SrCaLaTaO6 (Cm)

SrCaLaTaO6 was derived from Ba2LaTaO6 (C2/m) by replacing 50% of the Ba by Sr in an ordered pattern, then replacing Ba by Ca.

Structure relaxed by HSE06 in our DFT code. Relaxed separately: r2SCAN (our DFT code) and the machine-learned potential SevenNet-0.

Computing times, on virtual CPUs of a shared AMD EPYC server
Method | k-points | One run
HSE06 (our DFT code) | 5×5×5 | 94 s on 2 CPUs
r2SCAN (our DFT code) | 5×5×5 | 75 s on 1 CPU
mBJ (VASP) | 5×5×5 | not given
OFR2 (VASP) | 5×5×5 | not given
DD-PBE0 (VASP) | 3×3×3 | not given
HSE06+BSE (VASP) | 5×5×5 | not given
SevenNet-0 | n/a | under 1 s on 1 CPU
One run is the wall time to compute the 10-atom cell from scratch, at fixed geometry with those k-points, plus any analysis of its bands, orbitals and charges, which differs between methods. One run of DD-PBE0 (VASP) leaves out the run for its permittivity. The time of a method with +BSE in its name includes its semilocal bands and screening, but not the run whose gap it borrows.

A machine-learned potential finds that this structure, once disturbed, distorts and gains at least 22 meV per atom.

Band gap (eV): HSE06 gives 5.15, r2SCAN gives 4.15
Formation energy (eV/atom): HSE06 gives −3.168, r2SCAN gives −3.346, SevenNet-0 gives −3.128
Volume per atom (Å³): HSE06 gives 14.69, r2SCAN gives 14.72, SevenNet-0 gives 15.03
Bulk modulus (GPa): SevenNet-0 gives 121
Harmonic-mean electron mass (m_e): r2SCAN gives 0.890
Harmonic-mean hole mass (m_e): r2SCAN gives 3.60

In HSE06 the gap is indirect. mBJ in the program VASP disagrees on the harmonic-mean electron mass, giving 1.892 m_e.

At 0 K, HSE06 finds no imaginary vibration at the zone centre, though PBEsol in our DFT code finds a vibration that is very soft or unstable.

data_SrCaLaTaO6
_symmetry_space_group_name_H-M 'Cm'
_symmetry_Int_Tables_number 8
_cell_length_a 10.056
_cell_length_b 5.949
_cell_length_c 5.892
_cell_angle_alpha 90
_cell_angle_beta 123.57
_cell_angle_gamma 90
loop_
_atom_site_label
_atom_site_fract_x
_atom_site_fract_y
_atom_site_fract_z
O1 0.7209 0 0.8322
O2 0.2815 0 0.1467
O3 0.4271 0.2254 0.6611
O4 0.0676 0.2569 0.3542
Sr1 0.756 0 0.2781
Ca1 0.2485 0 0.7117
La1 0.0026 0 0.9993
Ta1 0.501 0 0.5014

Sr has 5 O at 2.45 to 2.61 Å; Ca has 5 O at 2.39 to 2.42 Å; La has 6 O at 2.35 to 2.43 Å.